Relaxed structures: Cd4SSe2Te

Biaxial strain was applied to Cd4SSe2Te in the (0001) plane. Positive strain is tensile. Indices refer to the conventional cell of the ordered crystal (P3m1). The atoms and the rest of the lattice relaxed, so that the only stress is the imposed one.

Cd4SSe2Te (P3m1), -2% biaxial strain in the (0001) plane, relaxed in PBEsol (VASP):
{"group": "P3m1", "cell": {"a": 4.245, "c": 14.428}, "sites": [["Cd", "1a", 0, 0, 0.2363], ["Cd", "1a", 0, 0, 0.7615], ["Cd", "1c", "2/3", "1/3", 0.0094], ["Cd", "1c", "2/3", "1/3", 0.4823], ["S", "1a", 0, 0, 0.0615], ["Se", "1c", "2/3", "1/3", 0.3013], ["Se", "1c", "2/3", "1/3", 0.8262], ["Te", "1a", 0, 0, 0.5675]]}

Cd4SSe2Te (P3m1), -1% biaxial strain in the (0001) plane, relaxed in PBEsol (VASP):
{"group": "P3m1", "cell": {"a": 4.288, "c": 14.298}, "sites": [["Cd", "1a", 0, 0, 0.2373], ["Cd", "1a", 0, 0, 0.7627], ["Cd", "1c", "2/3", "1/3", 0.0104], ["Cd", "1c", "2/3", "1/3", 0.4832], ["S", "1a", 0, 0, 0.0604], ["Se", "1c", "2/3", "1/3", 0.3001], ["Se", "1c", "2/3", "1/3", 0.8253], ["Te", "1a", 0, 0, 0.5665]]}

Cd4SSe2Te (P3m1), +1% biaxial strain in the (0001) plane, relaxed in PBEsol (VASP):
{"group": "P3m1", "cell": {"a": 4.374, "c": 14.029}, "sites": [["Cd", "1a", 0, 0, 0.2392], ["Cd", "1a", 0, 0, 0.7649], ["Cd", "1c", "2/3", "1/3", 0.0124], ["Cd", "1c", "2/3", "1/3", 0.4856], ["S", "1a", 0, 0, 0.0584], ["Se", "1c", "2/3", "1/3", 0.2978], ["Se", "1c", "2/3", "1/3", 0.8234], ["Te", "1a", 0, 0, 0.5643]]}

Cd4SSe2Te (P3m1), +2% biaxial strain in the (0001) plane, relaxed in PBEsol (VASP):
{"group": "P3m1", "cell": {"a": 4.418, "c": 13.899}, "sites": [["Cd", "1a", 0, 0, 0.24], ["Cd", "1a", 0, 0, 0.7661], ["Cd", "1c", "2/3", "1/3", 0.0134], ["Cd", "1c", "2/3", "1/3", 0.4866], ["S", "1a", 0, 0, 0.0575], ["Se", "1c", "2/3", "1/3", 0.2966], ["Se", "1c", "2/3", "1/3", 0.8225], ["Te", "1a", 0, 0, 0.5633]]}

Cd4SSe2Te (P3m1), +2% biaxial strain in the (0001) plane, other dimensions held, relaxed in PBEsol (VASP):
{"group": "P3m1", "cell": {"a": 4.418, "c": 14.163}, "sites": [["Cd", "1a", 0, 0, 0.2393], ["Cd", "1a", 0, 0, 0.7647], ["Cd", "1c", "2/3", "1/3", 0.012], ["Cd", "1c", "2/3", "1/3", 0.4858], ["S", "1a", 0, 0, 0.059], ["Se", "1c", "2/3", "1/3", 0.2981], ["Se", "1c", "2/3", "1/3", 0.8233], ["Te", "1a", 0, 0, 0.5639]]}
